Crystal record: Rb2Ba3Sr3 (R3m)

This crystal was modelled from Cs2Ba3Sr3 (R3m; itself made from RbSr3 by substitution) by replacing Cs by Rb.

Method
VASP relaxed the cell in PBE, with PBE PAW potentials (Rb_sv, Sr_sv, Ba_sv), a 450 eV cutoff, Gaussian smearing of 0.1 eV. A copy was also relaxed with the machine-learned potential SevenNet-0.

Computing times, on virtual CPUs of a shared server
Method | k-points | One run
PBE (VASP) | 6×6×6 | 2.7 min on 4 CPUs
r2SCAN (VASP) | 6×6×6 | 7.5 min on 6 CPUs
SevenNet-0 | n/a | under 1 s on 1 CPU
One run is the wall time to compute the 8-atom cell from scratch, at fixed geometry with those k-points, plus any analysis of its bands, orbitals and charges, which differs between methods.

The density of states is a broadened average over interpolated bands, and can be 20% or more from the value at the Fermi level itself.

Properties
Property | PBE | SevenNet-0
Formation energy (eV/atom) | 0.126 | 0.114
Volume per atom (Å³) | 65.08 | 63.51
Bulk modulus (GPa) | n/a | 17
Density of states at E_F (states/eV per atom) | 1.45 | n/a

It has no band gap in PBE, and the states at the Fermi level are mainly Ba d and Sr d. Local-orbital AM05 in the program SIESTA disagrees on the volume per atom, giving 56.83 Å³.

Stability
At 0 K, SevenNet-0 finds no imaginary vibration in a supercell of 32 atoms. In PBE it is unstable against its elements.

Structure
The crystal is trigonal (R3m). Its primitive cell in POSCAR format:
Rb2Ba3Sr3
1.0
0 -3.5834 6.2067
0 -3.5834 -6.2067
11.7052 3.5834 -2.0689
Sr Rb Ba
3 2 3
Direct
0.7502 0.8751 0.6253
0.4979 0.249 0.7469
0.502 0.751 0.2531
0.9982 0.9991 0.9974
0.0018 0.5009 0.5027
0.2504 0.6252 0.8756
0.2497 0.1249 0.3746
0.7497 0.3748 0.1245